Relaxed structures: TiIrSi

In TiIrSi, every Ti atom was replaced by Zr, Mo or Hf. Each began in the structure of TiIrSi, and the atoms and the lattice relaxed within its symmetry.

ZrIrSi (P-62m), relaxed in r2SCAN (VASP):
{"group": "P-62m", "cell": {"a": 6.463, "c": 3.978}, "sites": [["Ir", "3g", 0, 0.7524, 0.5], ["Si", "1a", 0, 0, 0], ["Si", "2d", "1/3", "2/3", 0.5], ["Zr", "3f", 0, 0.4258, 0]]}

ZrIrSi (P-62m), relaxed in PBEsol (VASP):
{"group": "P-62m", "cell": {"a": 6.437, "c": 3.947}, "sites": [["Ir", "3g", 0, 0.7533, 0.5], ["Si", "1a", 0, 0, 0], ["Si", "2d", "1/3", "2/3", 0.5], ["Zr", "3f", 0, 0.4244, 0]]}

HfIrSi (P-62m), relaxed in PBEsol (VASP):
{"group": "P-62m", "cell": {"a": 6.392, "c": 3.925}, "sites": [["Hf", "3f", 0, 0.4258, 0], ["Ir", "3g", 0, 0.7516, 0.5], ["Si", "1a", 0, 0, 0], ["Si", "2d", "1/3", "2/3", 0.5]]}

HfIrSi (P-62m), held on the lattice of TiIrSi, relaxed in r2SCAN (VASP):
{"group": "P-62m", "cell": {"a": 6.281, "c": 3.812}, "sites": [["Hf", "3f", 0, 0.4246, 0], ["Ir", "3g", 0, 0.751, 0.5], ["Si", "1a", 0, 0, 0], ["Si", "2d", "1/3", "2/3", 0.5]]}

HfIrSi (P-62m), held on the lattice of TiIrSi, relaxed in PBEsol (VASP):
{"group": "P-62m", "cell": {"a": 6.264, "c": 3.779}, "sites": [["Hf", "3f", 0, 0.4233, 0], ["Ir", "3g", 0, 0.7517, 0.5], ["Si", "1a", 0, 0, 0], ["Si", "2d", "1/3", "2/3", 0.5]]}
